Relaxed structures: TaNO

Biaxial strain was applied to TaNO in the (100) plane. Positive strain is tensile. The atoms and the rest of the lattice relaxed, so that the only stress is the imposed one.

TaNO (C2/m), relaxed in HSE06 (VASP):
{"group": "C2/m", "cell": {"a": 13.044, "b": 3.854, "c": 6.706, "beta": 107.63}, "sites": [["N", "4i", 0.0544, 0, 0.864], ["N", "4i", 0.2417, 0.5, 0.8529], ["O", "4i", 0.1356, 0.5, 0.2113], ["O", "4i", 0.1397, 0, 0.5065], ["Ta", "4i", 0.1024, 0, 0.2073], ["Ta", "4i", 0.1887, 0, 0.805]]}

TaNO (C2/m), -1.6% biaxial strain in the (100) plane, relaxed in HSE06 (VASP):
{"group": "C2/m", "cell": {"a": 13.186, "b": 3.792, "c": 6.599, "beta": 106.47}, "sites": [["N", "4i", 0.0554, 0, 0.8626], ["N", "4i", 0.2441, 0.5, 0.852], ["O", "4i", 0.1351, 0.5, 0.2114], ["O", "4i", 0.1384, 0, 0.5061], ["Ta", "4i", 0.0986, 0, 0.2038], ["Ta", "4i", 0.19, 0, 0.8041]]}

TaNO (C2/m), -1.6% biaxial strain in the (100) plane, relaxed in PBEsol (VASP):
{"group": "C2/m", "cell": {"a": 13.201, "b": 3.804, "c": 6.591, "beta": 106.39}, "sites": [["N", "4i", 0.0553, 0, 0.8605], ["N", "4i", 0.2438, 0.5, 0.8519], ["O", "4i", 0.1346, 0.5, 0.2091], ["O", "4i", 0.1401, 0, 0.5053], ["Ta", "4i", 0.0987, 0, 0.2017], ["Ta", "4i", 0.191, 0, 0.8044]]}

TaNO (C2/m), -1.6% biaxial strain in the (100) plane, relaxed in r2SCAN (VASP):
{"group": "C2/m", "cell": {"a": 13.232, "b": 3.802, "c": 6.624, "beta": 106.5}, "sites": [["N", "4i", 0.0553, 0, 0.8617], ["N", "4i", 0.2439, 0.5, 0.8516], ["O", "4i", 0.1344, 0.5, 0.2103], ["O", "4i", 0.1391, 0, 0.5059], ["Ta", "4i", 0.0986, 0, 0.2041], ["Ta", "4i", 0.1898, 0, 0.804]]}

TaNO (C2/m), -0.8% biaxial strain in the (100) plane, relaxed in HSE06 (VASP):
{"group": "C2/m", "cell": {"a": 13.114, "b": 3.823, "c": 6.653, "beta": 107.07}, "sites": [["N", "4i", 0.0549, 0, 0.8633], ["N", "4i", 0.2428, 0.5, 0.8525], ["O", "4i", 0.1354, 0.5, 0.2113], ["O", "4i", 0.139, 0, 0.5062], ["Ta", "4i", 0.1006, 0, 0.2055], ["Ta", "4i", 0.1892, 0, 0.8046]]}

TaNO (C2/m), -0.8% biaxial strain in the (100) plane, relaxed in PBEsol (VASP):
{"group": "C2/m", "cell": {"a": 13.128, "b": 3.835, "c": 6.645, "beta": 107.04}, "sites": [["N", "4i", 0.0547, 0, 0.8613], ["N", "4i", 0.2424, 0.5, 0.8523], ["O", "4i", 0.1348, 0.5, 0.2089], ["O", "4i", 0.1407, 0, 0.5055], ["Ta", "4i", 0.1006, 0, 0.2032], ["Ta", "4i", 0.1903, 0, 0.8049]]}

TaNO (C2/m), -0.8% biaxial strain in the (100) plane, relaxed in r2SCAN (VASP):
{"group": "C2/m", "cell": {"a": 13.159, "b": 3.833, "c": 6.678, "beta": 107.11}, "sites": [["N", "4i", 0.0547, 0, 0.8623], ["N", "4i", 0.2426, 0.5, 0.852], ["O", "4i", 0.1347, 0.5, 0.2105], ["O", "4i", 0.1397, 0, 0.5062], ["Ta", "4i", 0.1005, 0, 0.2058], ["Ta", "4i", 0.1891, 0, 0.8045]]}

TaNO (C2/m), +0.8% biaxial strain in the (100) plane, relaxed in HSE06 (VASP):
{"group": "C2/m", "cell": {"a": 12.975, "b": 3.884, "c": 6.76, "beta": 108.15}, "sites": [["N", "4i", 0.054, 0, 0.8646], ["N", "4i", 0.2406, 0.5, 0.8532], ["O", "4i", 0.1359, 0.5, 0.2114], ["O", "4i", 0.1402, 0, 0.5069], ["Ta", "4i", 0.1042, 0, 0.2094], ["Ta", "4i", 0.1881, 0, 0.8056]]}

TaNO (C2/m), +0.8% biaxial strain in the (100) plane, relaxed in PBEsol (VASP):
{"group": "C2/m", "cell": {"a": 12.984, "b": 3.897, "c": 6.752, "beta": 108.18}, "sites": [["N", "4i", 0.0539, 0, 0.8632], ["N", "4i", 0.2399, 0.5, 0.853], ["O", "4i", 0.1352, 0.5, 0.2091], ["O", "4i", 0.1417, 0, 0.5063], ["Ta", "4i", 0.1043, 0, 0.207], ["Ta", "4i", 0.1893, 0, 0.8058]]}

TaNO (C2/m), +0.8% biaxial strain in the (100) plane, relaxed in r2SCAN (VASP):
{"group": "C2/m", "cell": {"a": 13.017, "b": 3.895, "c": 6.786, "beta": 108.2}, "sites": [["N", "4i", 0.0538, 0, 0.8637], ["N", "4i", 0.2403, 0.5, 0.8528], ["O", "4i", 0.1352, 0.5, 0.2107], ["O", "4i", 0.1408, 0, 0.5069], ["Ta", "4i", 0.1041, 0, 0.2098], ["Ta", "4i", 0.1881, 0, 0.8055]]}

TaNO (C2/m), +1.6% biaxial strain in the (100) plane, relaxed in HSE06 (VASP):
{"group": "C2/m", "cell": {"a": 12.906, "b": 3.915, "c": 6.814, "beta": 108.62}, "sites": [["N", "4i", 0.0536, 0, 0.8652], ["N", "4i", 0.2396, 0.5, 0.8535], ["O", "4i", 0.1361, 0.5, 0.2116], ["O", "4i", 0.1407, 0, 0.5073], ["Ta", "4i", 0.1058, 0, 0.2117], ["Ta", "4i", 0.1878, 0, 0.8061]]}

TaNO (C2/m), +1.6% biaxial strain in the (100) plane, relaxed in PBEsol (VASP):
{"group": "C2/m", "cell": {"a": 12.914, "b": 3.928, "c": 6.806, "beta": 108.68}, "sites": [["N", "4i", 0.0535, 0, 0.8641], ["N", "4i", 0.2388, 0.5, 0.8533], ["O", "4i", 0.1354, 0.5, 0.2093], ["O", "4i", 0.1421, 0, 0.5067], ["Ta", "4i", 0.1059, 0, 0.2092], ["Ta", "4i", 0.1889, 0, 0.8064]]}

TaNO (C2/m), +1.6% biaxial strain in the (100) plane, relaxed in r2SCAN (VASP):
{"group": "C2/m", "cell": {"a": 12.947, "b": 3.926, "c": 6.84, "beta": 108.66}, "sites": [["N", "4i", 0.0534, 0, 0.8642], ["N", "4i", 0.2393, 0.5, 0.853], ["O", "4i", 0.1354, 0.5, 0.2108], ["O", "4i", 0.1413, 0, 0.5074], ["Ta", "4i", 0.1057, 0, 0.2121], ["Ta", "4i", 0.1878, 0, 0.8061]]}

TaNO (C2/m), +1.6% biaxial strain in the (100) plane, other dimensions held, relaxed in HSE06 (VASP):
{"group": "C2/m", "cell": {"a": 13.064, "b": 3.915, "c": 6.814, "beta": 107.9}, "sites": [["N", "4i", 0.0538, 0, 0.864], ["N", "4i", 0.2414, 0.5, 0.8543], ["O", "4i", 0.1347, 0.5, 0.2111], ["O", "4i", 0.1414, 0, 0.5078], ["Ta", "4i", 0.1043, 0, 0.2117], ["Ta", "4i", 0.1879, 0, 0.8069]]}

TaNO (C2/m), +1.6% biaxial strain in the (100) plane, other dimensions held, relaxed in PBEsol (VASP):
{"group": "C2/m", "cell": {"a": 13.075, "b": 3.928, "c": 6.806, "beta": 107.89}, "sites": [["N", "4i", 0.0539, 0, 0.8631], ["N", "4i", 0.2408, 0.5, 0.8541], ["O", "4i", 0.1343, 0.5, 0.2092], ["O", "4i", 0.1426, 0, 0.5072], ["Ta", "4i", 0.1044, 0, 0.2091], ["Ta", "4i", 0.189, 0, 0.8069]]}

TaNO (C2/m), +1.6% biaxial strain in the (100) plane, other dimensions held, relaxed in r2SCAN (VASP):
{"group": "C2/m", "cell": {"a": 13.107, "b": 3.926, "c": 6.84, "beta": 107.94}, "sites": [["N", "4i", 0.0537, 0, 0.8629], ["N", "4i", 0.2412, 0.5, 0.8538], ["O", "4i", 0.134, 0.5, 0.2104], ["O", "4i", 0.142, 0, 0.5078], ["Ta", "4i", 0.1042, 0, 0.2121], ["Ta", "4i", 0.1878, 0, 0.8068]]}
